Crystal record: Sc2Nb3C4 (C2/m)

The starting structure is a calculated one from the Alexandria database (agm005689463).

Structure relaxed by r2SCAN in our DFT code. Also run on that structure: the hybrid HSE06 (our DFT code). Relaxed separately: PBEsol (our DFT code) and the machine-learned potential PET-OMAD-S.

Computing times, on virtual CPUs of a shared AMD EPYC server
Method | k-points | One run
r2SCAN (our DFT code) | 11×11×11 | 99 s on 2 CPUs
r2SCAN (GPAW) | 11×11×11 | not given
PBEsol (our DFT code) | 11×11×11 | 1.9 min on 1 CPU
MS1 (VASP) | 11×11×11 | not given
r2SCAN+SOC (our DFT code) | 11×11×11 | 90 s on 6 CPUs
HSE06 (our DFT code) | 10×10×10 | 47 s on 16 CPUs
PET-OMAD-S | n/a | under 1 s on 1 CPU
One run is the wall time to compute the 9-atom cell from scratch, at fixed geometry with those k-points, plus any analysis of its bands, orbitals and charges, which differs between methods.

The formation energy's elemental references include diamond-cubic C. HSE06 tends to make a metal's bands too wide and its moments too large, so a GGA is often nearer to measurement. The density of states is a broadened average over interpolated bands, and can be 20% or more from the value at the Fermi level itself. The k-mesh alone can make changes of about 3% in the density of states, so its trend here is hardly resolved.

data_Sc2Nb3C4
_symmetry_space_group_name_H-M 'C2/m'
_symmetry_Int_Tables_number 12
_cell_length_a 10.584
_cell_length_b 3.18
_cell_length_c 7.918
_cell_angle_alpha 90
_cell_angle_beta 119.06
_cell_angle_gamma 90
loop_
_atom_site_label
_atom_site_fract_x
_atom_site_fract_y
_atom_site_fract_z
C1 0.2026 0 0.294
C2 0.3956 0 0.0951
Sc1 0.6043 0 0.3929
Nb1 0 0 0
Nb2 0.7894 0 0.1833

At 0 K, PET-OMAD-S finds no imaginary vibration in a supercell of 72 atoms.

Property | r2SCAN | HSE06 | PBEsol | PET-OMAD-S
Formation energy (eV/atom) | −0.806 | n/a | −0.716 | −0.704
Volume per atom (Å³) | 12.94 | n/a | 12.63 | 12.68
Bulk modulus (GPa) | n/a | n/a | n/a | 182
Density of states within 0.4 eV of E_F (states/eV per atom) | 0.32 | 0.26 | 0.35 | n/a

It has no band gap in r2SCAN, and the states at the Fermi level are mainly Nb d and Sc d. It has none in HSE06 either.